Ta2WNb2P5 (P3m1)

This crystal was modelled from Ta2WMo2P5 (P3m1; itself made from MoP by substitution) by replacing Mo by Nb.

We optimised the atoms and lattice with plane-wave PBEsol in VASP, keeping the symmetry. For comparison we relaxed it with the machine-learned potential PET-MAD-S 1.6.

Computing times, on virtual CPUs of a shared server
Method | k-points | One run
PBEsol (VASP) | 12×12×2 | 3.8 min on 1 CPU
SCAN (VASP) | 12×12×2 | 3.4 min on 8 CPUs
PET-MAD-S 1.6 | n/a | under 1 s on 1 CPU
One run is the wall time to compute the 10-atom cell from scratch, at fixed geometry with those k-points, plus any analysis of its bands, orbitals and charges, which differs between methods.

The density of states is a broadened average over interpolated bands, and can be 20% or more from the value at the Fermi level itself. The formation energy's elemental references include orthorhombic P.

The crystal is trigonal (P3m1). Its primitive cell in POSCAR format:
Ta2WNb2P5
1.0
3.2709 0 0
-1.6355 -2.8327 0
0 0 -16.4557
P Nb Ta W
5 2 2 1
Direct
0.6667 0.3333 0.9041
0.6667 0.3333 0.7024
0.6667 0.3333 0.4999
0.6667 0.3333 0.2976
0.6667 0.3333 0.0959
0 0 0.3989
0 0 0.1966
0 0 0.8033
0 0 0.6012
0 0 0

At 0 K, PET-MAD-S 1.6 finds no imaginary vibration in a supercell of 40 atoms.

Property | PBEsol | PET-MAD-S 1.6
Formation energy (eV/atom) | −0.946 | −0.929
Volume per atom (Å³) | 15.25 | 15.56
Bulk modulus (GPa) | n/a | 180
Density of states at E_F (states/eV per atom) | 0.25 | n/a

It has no band gap in PBEsol, and the states at the Fermi level are mainly Nb d, Ta d and W d.